Relaxed structures: LiNbO2

In LiNbO2, one Nb atom in 8 was replaced by Mn or In. All runs used one cell of 32 atoms, in which the atoms and the lattice relaxed.

LiNbO2 (P63/mmc), relaxed in HSEsol:
{"group": "P6_3/mmc", "cell": {"a": 2.874, "c": 10.323}, "sites": [["Li", "2a", 0, 0, 0], ["Nb", "2c", "1/3", "2/3", 0.25], ["O", "4f", "1/3", "2/3", 0.6238]]}

Mn substituting for Nb in LiNbO2 (P63/mmc), 1 in 8, spin-polarized, relaxed in r2SCAN:
{"group": "P-6m2", "cell": {"a": 5.807, "c": 10.393}, "sites": [["Li", "2h", "1/3", "2/3", 0.2505], ["Li", "6n", 0.3286, 0.1643, 0.2484], ["Mn", "1a", 0, 0, 0], ["Nb", "1f", "2/3", "1/3", 0.5], ["Nb", "3j", 0.0074, 0.5037, 0], ["Nb", "3k", 0.1667, 0.3335, 0.5], ["O", "2g", 0, 0, 0.3722], ["O", "2i", "2/3", "1/3", 0.1246], ["O", "6n", 0.1722, 0.3443, 0.1256], ["O", "6n", 0.5001, 0.0003, 0.3728]]}

Mn substituting for Nb in LiNbO2 (P63/mmc), 1 in 8, spin-polarized, relaxed in PBEsol:
{"group": "P-6m2", "cell": {"a": 5.771, "c": 10.355}, "sites": [["Li", "2h", "1/3", "2/3", 0.2509], ["Li", "6n", 0.3283, 0.1642, 0.248], ["Mn", "1a", 0, 0, 0], ["Nb", "1f", "2/3", "1/3", 0.5], ["Nb", "3j", 0.007, 0.5035, 0], ["Nb", "3k", 0.1667, 0.3334, 0.5], ["O", "2g", 0, 0, 0.3723], ["O", "2i", "2/3", "1/3", 0.1247], ["O", "6n", 0.1717, 0.3434, 0.1251], ["O", "6n", 0.5001, 0.0002, 0.3728]]}

Mn substituting for Nb in LiNbO2 (P63/mmc), 1 in 8, spin-polarized, relaxed in r2SCAN+rVV10:
{"group": "P-6m2", "cell": {"a": 5.793, "c": 10.339}, "sites": [["Li", "2h", "1/3", "2/3", 0.2506], ["Li", "6n", 0.3284, 0.1642, 0.2484], ["Mn", "1a", 0, 0, 0], ["Nb", "1f", "2/3", "1/3", 0.5], ["Nb", "3j", 0.0072, 0.5036, 0], ["Nb", "3k", 0.1667, 0.3335, 0.5], ["O", "2g", 0, 0, 0.3715], ["O", "2i", "2/3", "1/3", 0.1253], ["O", "6n", 0.172, 0.344, 0.1262], ["O", "6n", 0.5001, 0.0003, 0.3721]]}

Mn substituting for Nb in LiNbO2 (P63/mmc), 1 in 8, spin-polarized, relaxed in HSE06:
{"group": "P-6m2", "cell": {"a": 5.792, "c": 10.38}, "sites": [["Li", "2h", "1/3", "2/3", 0.2501], ["Li", "6n", 0.3284, 0.1642, 0.249], ["Mn", "1a", 0, 0, 0], ["Nb", "1f", "2/3", "1/3", 0.5], ["Nb", "3j", 0.0078, 0.5039, 0], ["Nb", "3k", 0.1668, 0.3335, 0.5], ["O", "2g", 0, 0, 0.3734], ["O", "2i", "2/3", "1/3", 0.1231], ["O", "6n", 0.1728, 0.3457, 0.1251], ["O", "6n", 0.5002, 0.0004, 0.374]]}

Mn substituting for Nb in LiNbO2 (P63/mmc), 1 in 8, spin-polarized, relaxed in HSEsol:
{"group": "P-6m2", "cell": {"a": 5.753, "c": 10.288}, "sites": [["Li", "2h", "1/3", "2/3", 0.2507], ["Li", "6n", 0.3281, 0.1641, 0.2487], ["Mn", "1a", 0, 0, 0], ["Nb", "1f", "2/3", "1/3", 0.5], ["Nb", "3j", 0.0075, 0.5037, 0], ["Nb", "3k", 0.1667, 0.3335, 0.5], ["O", "2g", 0, 0, 0.373], ["O", "2i", "2/3", "1/3", 0.1237], ["O", "6n", 0.1724, 0.3449, 0.1253], ["O", "6n", 0.5002, 0.0003, 0.3736]]}

In substituting for Nb in LiNbO2 (P63/mmc), 1 in 8, relaxed in r2SCAN:
{"group": "P-6m2", "cell": {"a": 5.859, "c": 10.43}, "sites": [["In", "1a", 0, 0, 0], ["Li", "2h", "1/3", "2/3", 0.2495], ["Li", "6n", 0.3345, 0.1672, 0.2501], ["Nb", "1f", "2/3", "1/3", 0.5], ["Nb", "3j", 0.0018, 0.5009, 0], ["Nb", "3k", 0.1667, 0.3333, 0.5], ["O", "2g", 0, 0, 0.3739], ["O", "2i", "2/3", "1/3", 0.1268], ["O", "6n", 0.1719, 0.3438, 0.1286], ["O", "6n", 0.5002, 0.0003, 0.3742]]}

In substituting for Nb in LiNbO2 (P63/mmc), 1 in 8, relaxed in PBEsol:
{"group": "P-6m2", "cell": {"a": 5.838, "c": 10.394}, "sites": [["In", "1a", 0, 0, 0], ["Li", "2h", "1/3", "2/3", 0.25], ["Li", "6n", 0.3344, 0.1672, 0.2498], ["Nb", "1f", "2/3", "1/3", 0.5], ["Nb", "3j", 0.002, 0.501, 0], ["Nb", "3k", 0.1666, 0.3333, 0.5], ["O", "2g", 0, 0, 0.3743], ["O", "2i", "2/3", "1/3", 0.1262], ["O", "6n", 0.173, 0.3459, 0.1292], ["O", "6n", 0.5002, 0.0004, 0.3747]]}

In substituting for Nb in LiNbO2 (P63/mmc), 1 in 8, relaxed in r2SCAN+rVV10:
{"group": "P-6m2", "cell": {"a": 5.845, "c": 10.375}, "sites": [["In", "1a", 0, 0, 0], ["Li", "2h", "1/3", "2/3", 0.2496], ["Li", "6n", 0.3342, 0.1671, 0.25], ["Nb", "1f", "2/3", "1/3", 0.5], ["Nb", "3j", 0.0017, 0.5008, 0], ["Nb", "3k", 0.1667, 0.3333, 0.5], ["O", "2g", 0, 0, 0.3732], ["O", "2i", "2/3", "1/3", 0.1275], ["O", "6n", 0.1718, 0.3436, 0.1293], ["O", "6n", 0.5002, 0.0003, 0.3736]]}

In substituting for Nb in LiNbO2 (P63/mmc), 1 in 8, relaxed in HSE06:
{"group": "P-6m2", "cell": {"a": 5.833, "c": 10.417}, "sites": [["In", "1a", 0, 0, 0], ["Li", "2h", "1/3", "2/3", 0.2498], ["Li", "6n", 0.3347, 0.1674, 0.2509], ["Nb", "1f", "2/3", "1/3", 0.5], ["Nb", "3j", 0.0021, 0.501, 0], ["Nb", "3k", 0.1666, 0.3333, 0.5], ["O", "2g", 0, 0, 0.3747], ["O", "2i", "2/3", "1/3", 0.1257], ["O", "6n", 0.172, 0.3439, 0.1274], ["O", "6n", 0.5002, 0.0004, 0.375]]}

In substituting for Nb in LiNbO2 (P63/mmc), 1 in 8, relaxed in HSEsol:
{"group": "P-6m2", "cell": {"a": 5.798, "c": 10.326}, "sites": [["In", "1a", 0, 0, 0], ["Li", "2h", "1/3", "2/3", 0.2501], ["Li", "6n", 0.3345, 0.1673, 0.2509], ["Nb", "1f", "2/3", "1/3", 0.5], ["Nb", "3j", 0.002, 0.501, 0], ["Nb", "3k", 0.1667, 0.3333, 0.5], ["O", "2g", 0, 0, 0.3743], ["O", "2i", "2/3", "1/3", 0.126], ["O", "6n", 0.1719, 0.3438, 0.1278], ["O", "6n", 0.5002, 0.0003, 0.3746]]}
